Relaxed structures: InGa2N3

The amount of C in InGa2N3 was varied, by putting it in place of one N atom (next to 4 Ga) in cells of 36 and 12 atoms. In each cell the atoms and the lattice relaxed.

InGa2N3 (P63mc), relaxed in r2SCAN (GPAW):
{"group": "P6_3mc", "cell": {"a": 3.313, "c": 16.281}, "sites": [["Ga", "2b", "1/3", "2/3", 0.162], ["Ga", "2b", "1/3", "2/3", 0.5041], ["In", "2b", "1/3", "2/3", 0.8333], ["N", "2b", "1/3", "2/3", 0.0413], ["N", "2b", "1/3", "2/3", 0.3845], ["N", "2b", "1/3", "2/3", 0.6998]]}

C substituting for N (next to 4 Ga) in InGa2N3 (P63mc), 5.56% C, spin-polarized, relaxed in PBEsol (VASP):
{"group": "P31m", "cell": {"a": 5.706, "c": 16.3}, "sites": [["C", "1a", 0, 0, 0.5415], ["Ga", "1a", 0, 0, 0.004], ["Ga", "1a", 0, 0, 0.6612], ["Ga", "2b", "1/3", "2/3", 0.0048], ["Ga", "2b", "1/3", "2/3", 0.6618], ["Ga", "3c", 0, 0.6677, 0.5038], ["Ga", "3c", 0, 0.6678, 0.1612], ["In", "1a", 0, 0, 0.3341], ["In", "2b", "1/3", "2/3", 0.3305], ["In", "3c", 0, 0.6657, 0.833], ["N", "1a", 0, 0, 0.2], ["N", "1a", 0, 0, 0.8861], ["N", "2b", "1/3", "2/3", 0.1978], ["N", "2b", "1/3", "2/3", 0.5414], ["N", "2b", "1/3", "2/3", 0.8871], ["N", "3c", 0, 0.6625, 0.3846], ["N", "3c", 0, 0.6638, 0.7009], ["N", "3c", 0, 0.6674, 0.0419]]}

C substituting for N (next to 4 Ga) in InGa2N3 (P63mc), 16.7% C, relaxed in PBEsol (VASP):
12
Lattice="3.2923 0 0 -1.6461 -2.8512 0 0 0 -16.4817" pbc="T T T"
N 1.646 -0.95 -14.648
In 0 -1.901 -13.758
N 0 -1.901 -11.619
Ga 1.646 -0.95 -10.951
C 1.646 -0.95 -8.961
Ga 0 -1.901 -8.217
N 0 -1.901 -6.289
In 1.646 -0.95 -5.418
N 1.646 -0.95 -3.25
Ga 0 -1.901 -2.639
N 0 -1.901 -0.696
Ga 1.646 -0.95 -0.083

C substituting for N (next to 4 Ga) in InGa2N3 (P63mc), 16.7% C, relaxed in PBE (ABINIT):
12
Lattice="3.3378 0 0 -1.6689 -2.8906 0 0 0 -16.6575" pbc="T T T"
N 1.669 -0.964 -14.795
In 0 -1.927 -13.911
N 0 -1.927 -11.746
Ga 1.669 -0.964 -11.07
C 1.669 -0.964 -9.056
Ga 0 -1.927 -8.306
N 0 -1.927 -6.349
In 1.669 -0.964 -5.483
N 1.669 -0.964 -3.287
Ga 0 -1.927 -2.669
N 0 -1.927 -0.699
Ga 1.669 -0.964 -0.081

C substituting for N (next to 4 Ga) in InGa2N3 (P63mc), 16.7% C, relaxed in r2SCAN (GPAW):
12
Lattice="3.315 0 0 -1.6575 -2.8709 0 0 0 -16.5612" pbc="T T T"
N 1.657 -0.957 -14.7
In 0 -1.914 -13.838
N 0 -1.914 -11.694
Ga 1.657 -0.957 -11.025
C 1.657 -0.957 -9.009
Ga 0 -1.914 -8.243
N 0 -1.914 -6.288
In 1.657 -0.957 -5.446
N 1.657 -0.957 -3.274
Ga 0 -1.914 -2.655
N 0 -1.914 -0.693
Ga 1.657 -0.957 -0.082
